Crystal record: FeCoGaAl (P4mm)

This crystal was derived from MnCoGaAl (P4mm; itself made from RuGa by substitution) by replacing Mn by Fe.

We optimised the atoms and lattice with plane-wave PBE in our DFT code, keeping the symmetry. For comparison we relaxed it with the machine-learned potential PET-OMat-S.

Computing times, on virtual CPUs of a shared Intel Xeon (Granite Rapids) server
Method | k-points | One run
PBE (our DFT code) | 13×13×6 | 2.2 min on 1 CPU
r2SCAN (VASP) | 13×13×6 | not given
PET-OMat-S | n/a | under 1 s on 1 CPU
One run is the wall time to compute the 4-atom cell from scratch, at fixed geometry with those k-points, plus any analysis of its bands, orbitals and charges, which differs between methods.

The density of states is a broadened average over interpolated bands, and can be 20% or more from the value at the Fermi level itself. The Fermi velocity is from interpolated bands, which at times puts it 10 to 20% too low. Bulk FeCoGaAl was computed with parallel spins. At its relaxed geometry under PBE, the lower of two antiparallel starts ends within 15 meV per magnetic atom, so the true order is left open.

Property | PBE | PET-OMat-S
Formation energy (eV/atom) | −0.313 | −0.321
Spin moment per atom (μB) | 0.11 | n/a
Volume per atom (Å³) | 11.86 | 11.86
Bulk modulus (GPa) | n/a | 175
Density of states at E_F (states/eV per atom) | 0.75 | n/a
Highest phonon at Γ (cm⁻¹) | 339 | 341
Mean Fermi velocity (10⁵ m/s) | 2.6 | n/a

It has no band gap in PBE, and the states at the Fermi level are mainly Fe d and Co d.

At 0 K, PBE finds no imaginary vibration at the zone centre.

The crystal is tetragonal (P4mm). Its primitive cell in JSON:
{"lattice_angstrom": [[2.8753, 0.0, 0.0], [0.0, 2.8753, 0.0], [0.0, 0.0, 5.7402]], "species": ["Al", "Fe", "Co", "Ga"], "fractional": [[0.0, 0.0, 0.4992], [0.5, 0.5, 0.2492], [0.5, 0.5, 0.7501], [0.0, 0.0, 0.0014]]}